Crystal record: Rb4PtPdC4 (P-3m1)

Rb4PtPdC4 was modelled from Cs4PtPdC4 (P-3m1; itself made from Cs2PdC2 by substitution) by replacing Cs by Rb.

Method
PBEsol: plane-wave DFT (VASP), gave the structure
HSE06@PBE: hybrid DFT (GPAW), at the PBEsol geometry
PET-OMat-S: machine-learned potential, relaxed for itself

Computing times, on virtual CPUs of a shared server
Method | k-points | One run
PBEsol (VASP) | 5×5×3 | not given
HSE06@PBE (GPAW) | 3×3×1 | 51 s on 2 CPUs
PET-OMat-S | n/a | under 1 s on 1 CPU
One run is the wall time to compute the 10-atom cell from scratch, at fixed geometry with those k-points, plus any analysis of its bands, orbitals and charges, which differs between methods.

The HSE06@PBE k-mesh misses a band edge, which was reached by a step of 0.21 eV along the PBEsol bands. Spin-orbit coupling is left out of the properties listed below, though the crystal holds Pt. The formation energy's elemental references include diamond-cubic C.

Properties
Method | Band gap (eV) | Formation energy (eV/atom) | Volume per atom (Å³) | Bulk modulus (GPa)
PBEsol | 1.28 | 0.024 | 25.76 | n/a
HSE06@PBE | 2.27 | n/a | n/a | n/a
PET-OMat-S | n/a | −0.084 | 27.24 | 34

In PBEsol the gap is direct; the valence edge is mainly Pd d and Pt d; the conduction edge is mainly C p, Pt p and Pd p. mBJ in the program VASP has no result, as it failed a test of convergence.

Stability
At 0 K, PET-OMat-S finds no imaginary vibration in a supercell of 40 atoms. In PBEsol it is unstable against its elements.

Structure
data_Rb4PtPdC4
_symmetry_space_group_name_H-M 'P-3m1'
_symmetry_Int_Tables_number 164
_cell_length_a 5.339
_cell_length_b 5.339
_cell_length_c 10.434
_cell_angle_alpha 90
_cell_angle_beta 90
_cell_angle_gamma 120
loop_
_atom_site_label
_atom_site_fract_x
_atom_site_fract_y
_atom_site_fract_z
C1 0 0 0.3118
C2 0 0 0.1897
Pd1 0 0 0
Rb1 0.3333 0.6667 0.1395
Rb2 0.6667 0.3333 0.3628
Pt1 0 0 0.5